Relaxed structures: Mg8La

The outermost plane of Mg on both faces of a (110) film of Mg8La was replaced by Ca, Cd or In. The film has 18 atoms in its cell. They relaxed, at the in-plane lattice that an earlier step gave it.

A (110) film of Mg8La, about 14 Å thick ({100} on the underlying cubic axes), relaxed in PBEsol:
18
Lattice="4.7882 0 0 -2.3941 6.7769 0 0 0 24.4975" pbc="T T F"
Mg 2.394 2.292 6.489
Mg 0 4.485 6.489
Mg 0 0 6.562
La 2.394 0 8.805
Mg 0 2.392 8.867
Mg 2.394 4.385 8.867
Mg 0 0 11.197
Mg 2.394 2.301 11.171
Mg 0 4.476 11.171
Mg 2.394 0 13.301
Mg 0 2.301 13.326
Mg 2.394 4.476 13.326
Mg 2.394 2.392 15.63
Mg 0 4.385 15.63
La 0 0 15.692
Mg 2.394 0 17.936
Mg 0 2.292 18.008
Mg 2.394 4.485 18.008

A (110) film of Mg8La, about 14 Å thick ({100} on the underlying cubic axes), relaxed in r2SCAN:
18
Lattice="4.7882 0 0 -2.3941 6.7769 0 0 0 24.4975" pbc="T T F"
Mg 2.394 2.305 6.423
Mg 0 4.472 6.423
Mg 0 0 6.488
La 2.394 0 8.769
Mg 0 2.415 8.823
Mg 2.394 4.362 8.823
Mg 0 0 11.203
Mg 2.394 2.313 11.165
Mg 0 4.464 11.165
Mg 2.394 0 13.295
Mg 0 2.313 13.333
Mg 2.394 4.464 13.333
La 0 0 15.728
Mg 2.394 2.415 15.675
Mg 0 4.362 15.675
Mg 2.394 0 18.009
Mg 0 2.305 18.075
Mg 2.394 4.472 18.075

A (110) film of Mg8La, about 14 Å thick ({100} on the underlying cubic axes), with Ca for the outermost Mg, relaxed in PBEsol:
18
Lattice="4.7882 0 0 -2.3941 6.7769 0 0 0 24.5189" pbc="T T F"
Ca 0 0 6.038
Ca 2.394 2.309 6.263
Ca 0 4.468 6.263
La 2.394 0 8.828
Mg 0 2.374 8.924
Mg 2.394 4.403 8.924
Mg 0 0 11.211
Mg 2.394 2.291 11.189
Mg 0 4.486 11.189
Mg 2.394 0 13.308
Mg 0 2.291 13.33
Mg 2.394 4.486 13.33
Mg 2.394 2.374 15.595
Mg 0 4.403 15.595
La 0 0 15.691
Ca 0 2.309 18.256
Ca 2.394 4.468 18.256
Ca 2.394 0 18.481

A (110) film of Mg8La, about 14 Å thick ({100} on the underlying cubic axes), with Ca for the outermost Mg, relaxed in r2SCAN:
18
Lattice="4.7882 0 0 -2.3941 6.7769 0 0 0 24.5189" pbc="T T F"
Ca 0 0 5.582
Ca 2.394 2.307 6.218
Ca 0 4.47 6.218
La 2.394 0 8.741
Mg 0 2.401 8.917
Mg 2.394 4.376 8.917
Mg 0 0 11.198
Mg 2.394 2.285 11.186
Mg 0 4.492 11.186
Mg 2.394 0 13.321
Mg 0 2.285 13.333
Mg 2.394 4.492 13.333
Mg 2.394 2.401 15.601
Mg 0 4.376 15.601
La 0 0 15.778
Ca 0 2.307 18.301
Ca 2.394 4.47 18.301
Ca 2.394 0 18.937

A (110) film of Mg8La, about 14 Å thick ({100} on the underlying cubic axes), with Cd for the outermost Mg, relaxed in PBEsol:
18
Lattice="4.7882 0 0 -2.3941 6.7769 0 0 0 24.5189" pbc="T T F"
Cd 0 0 6.615
Cd 2.394 2.378 6.632
Cd 0 4.399 6.632
La 2.394 0 8.747
Mg 0 2.387 8.941
Mg 2.394 4.39 8.941
Mg 0 0 11.185
Mg 2.394 2.283 11.196
Mg 0 4.494 11.196
Mg 2.394 0 13.334
Mg 0 2.283 13.323
Mg 2.394 4.494 13.323
Mg 2.394 2.387 15.578
Mg 0 4.39 15.578
La 0 0 15.771
Cd 2.394 0 17.904
Cd 0 2.378 17.887
Cd 2.394 4.399 17.887

A (110) film of Mg8La, about 14 Å thick ({100} on the underlying cubic axes), with Cd for the outermost Mg, relaxed in r2SCAN:
18
Lattice="4.7882 0 0 -2.3941 6.7769 0 0 0 24.5189" pbc="T T F"
Cd 0 0 6.504
Cd 2.394 2.395 6.539
Cd 0 4.382 6.539
La 2.394 0 8.684
Mg 0 2.415 8.937
Mg 2.394 4.362 8.937
Mg 0 0 11.176
Mg 2.394 2.282 11.198
Mg 0 4.495 11.198
Mg 2.394 0 13.343
Mg 0 2.282 13.321
Mg 2.394 4.495 13.321
Mg 2.394 2.415 15.582
Mg 0 4.362 15.582
La 0 0 15.835
Cd 2.394 0 18.015
Cd 0 2.395 17.98
Cd 2.394 4.382 17.98

A (110) film of Mg8La, about 14 Å thick ({100} on the underlying cubic axes), with In for the outermost Mg, relaxed in PBEsol:
18
Lattice="4.7882 0 0 -2.3941 6.7769 0 0 0 24.5189" pbc="T T F"
In 2.394 2.426 6.495
In 0 4.351 6.495
In 0 0 6.596
La 2.394 0 8.704
Mg 0 2.393 8.934
Mg 2.394 4.384 8.934
Mg 0 0 11.179
Mg 2.394 2.273 11.192
Mg 0 4.504 11.192
Mg 2.394 0 13.34
Mg 0 2.273 13.327
Mg 2.394 4.504 13.327
Mg 2.394 2.393 15.585
Mg 0 4.384 15.585
La 0 0 15.815
In 2.394 0 17.923
In 0 2.426 18.024
In 2.394 4.351 18.024

A (110) film of Mg8La, about 14 Å thick ({100} on the underlying cubic axes), with In for the outermost Mg, relaxed in r2SCAN:
18
Lattice="4.7882 0 0 -2.3941 6.7769 0 0 0 24.5189" pbc="T T F"
In 2.394 2.441 6.385
In 0 4.336 6.385
In 0 0 6.497
La 2.394 0 8.641
Mg 0 2.422 8.907
Mg 2.394 4.355 8.907
Mg 0 0 11.176
Mg 2.394 2.279 11.186
Mg 0 4.498 11.186
Mg 2.394 0 13.343
Mg 0 2.279 13.332
Mg 2.394 4.498 13.332
Mg 2.394 2.422 15.612
Mg 0 4.355 15.612
La 0 0 15.878
In 2.394 0 18.022
In 0 2.441 18.134
In 2.394 4.336 18.134
